Computed properties of PdB3P3 (Amm2)

This crystal was modelled from AgB3P3 (Pm; itself made from LiC6 by substitution) by replacing Ag by Pd.

VASP relaxed the cell in PBE, with PBE PAW potentials (B, P, Pd), a 520 eV cutoff, Gaussian smearing of 0.1 eV. A copy was also relaxed with the machine-learned potential PET-OMAD-S.

Computing times, on virtual CPUs of a shared server
Method | k-points | One run
PBE (VASP) | 8×9×8 | 2.6 min on 1 CPU
rSCAN (VASP) | 8×9×8 | 4.4 min on 2 CPUs
PET-OMAD-S | n/a | under 1 s on 1 CPU
One run is the wall time to compute the 7-atom cell from scratch, at fixed geometry with those k-points, plus any analysis of its bands, orbitals and charges, which differs between methods.

An atom moved by 1.0 Å as the cell relaxed, so its bonds may not be those that it was built with. A machine-learned potential finds that this structure, once disturbed, distorts and gains at least 22 meV per atom. The density of states is a broadened average over interpolated bands, and can be 20% or more from the value at the Fermi level itself. The formation energy's elemental references include orthorhombic P.

The crystal is orthorhombic (Amm2). Its primitive cell in POSCAR format:
PdB3P3
1.0
5.6931 0 0.0001
0 4.1281 0
-2.8467 0 4.87
B P Pd
3 3 1
Direct
0.9902 0.5 0.5995
0.6764 0.5 0.972
0.9506 0.5 0.2857
0.2976 0.5 0.2857
0.6908 0.5 0.6486
0.3279 0.5 0.9229
0.0664 0 0.2857

Property | PBE | PET-OMAD-S
Formation energy (eV/atom) | 0.092 | 0.153
Volume per atom (Å³) | 16.35 | 15.79
Density of states at E_F (states/eV per atom) | 0.13 | n/a

It has no band gap in PBE, and the states at the Fermi level are mainly P p and Pd d.

At 0 K, PET-OMAD-S finds it unstable, with imaginary vibration at the zone centre (down to 39i cm⁻¹). In PBE it is unstable against its elements.